Relaxed structures: Ga4AlPAs4

In Ga4AlPAs4, a fraction x of the Ga atoms was replaced by In. Every composition used one cell of 10 atoms with 4 of these sites, and the atoms and the lattice relaxed.

InGa3AlPAs4 (Cm), relaxed in PBEsol (VASP):
{"group": "Cm", "cell": {"a": 20.965, "b": 4.032, "c": 5.7, "beta": 105.71}, "sites": [["Al", "2a", 0.0026, 0, 0.0157], ["As", "2a", 0.0985, 0, 0.8426], ["As", "2a", 0.192, 0.5, 0.4326], ["As", "2a", 0.3017, 0, 0.0815], ["As", "2a", 0.4079, 0.5, 0.6511], ["Ga", "2a", 0.0941, 0.5, 0.5894], ["Ga", "2a", 0.1971, 0, 0.1935], ["Ga", "2a", 0.4064, 0, 0.4039], ["In", "2a", 0.2996, 0.5, 0.7951], ["P", "2a", 0, 0.5, 0.2446]]}

In2Ga2AlPAs4 (Cm), relaxed in r2SCAN (VASP):
{"group": "Cm", "cell": {"a": 21.297, "b": 4.091, "c": 5.81, "beta": 105.72}, "sites": [["Al", "2a", 0.0012, 0, 0.9898], ["As", "2a", 0.0919, 0, 0.3569], ["As", "2a", 0.1984, 0.5, 0.9249], ["As", "2a", 0.3013, 0, 0.5667], ["As", "2a", 0.4016, 0.5, 0.1256], ["Ga", "2a", 0.0961, 0.5, 0.6014], ["Ga", "2a", 0.2998, 0.5, 0.8012], ["In", "2a", 0.1972, 0, 0.2014], ["In", "2a", 0.4059, 0, 0.4089], ["P", "2a", 0.0065, 0.5, 0.7731]]}

In2Ga2AlPAs4 (Cm), relaxed in PBEsol (VASP):
{"group": "Cm", "cell": {"a": 21.255, "b": 4.087, "c": 5.796, "beta": 105.71}, "sites": [["Al", "2a", 0.0011, 0, 0.9886], ["As", "2a", 0.0921, 0, 0.3572], ["As", "2a", 0.1983, 0.5, 0.9256], ["As", "2a", 0.3015, 0, 0.5668], ["As", "2a", 0.4014, 0.5, 0.126], ["Ga", "2a", 0.0962, 0.5, 0.6013], ["Ga", "2a", 0.2995, 0.5, 0.8012], ["In", "2a", 0.1973, 0, 0.202], ["In", "2a", 0.4061, 0, 0.4091], ["P", "2a", 0.0065, 0.5, 0.7722]]}

In3GaAlPAs4 (Cm), relaxed in PBEsol (VASP):
{"group": "Cm", "cell": {"a": 21.591, "b": 4.147, "c": 5.879, "beta": 105.73}, "sites": [["Al", "2a", 0.0024, 0, 0.016], ["As", "2a", 0.0986, 0, 0.8663], ["As", "2a", 0.1984, 0.5, 0.4256], ["As", "2a", 0.2956, 0, 0.0599], ["As", "2a", 0.4074, 0.5, 0.6733], ["Ga", "2a", 0.1977, 0, 0.1936], ["In", "2a", 0.097, 0.5, 0.5927], ["In", "2a", 0.2991, 0.5, 0.795], ["In", "2a", 0.4037, 0, 0.4006], ["P", "2a", 0.0002, 0.5, 0.227]]}
